Relaxed structures: Ni

Superlattices of Ni and Pd were built with (0001) interfaces. Each has n planes of Ni and then n of Pd, and n was varied. Each stands free: its atoms and lattice relaxed, so the two kinds of layer share one in-plane lattice. The two pure crystals are given unstrained, in the same structure.

NiPd (P-6m2), 3 + 3 superlattice, spin-polarized, relaxed in PBE (VASP):
{"group": "P-6m2", "cell": {"a": 2.688, "c": 12.812}, "sites": [["Ni", "1b", 0, 0, 0.5], ["Ni", "2h", "1/3", "2/3", 0.352], ["Pd", "1c", "1/3", "2/3", 0], ["Pd", "2g", 0, 0, 0.1862]]}

NiPd (P-3m1), 4 + 4 superlattice, spin-polarized, relaxed in PBE (VASP):
{"group": "P-3m1", "cell": {"a": 2.682, "c": 17.136}, "sites": [["Ni", "2d", "1/3", "2/3", 0.3332], ["Ni", "2d", "1/3", "2/3", 0.556], ["Pd", "2d", "1/3", "2/3", 0.0695], ["Pd", "2d", "1/3", "2/3", 0.7911]]}
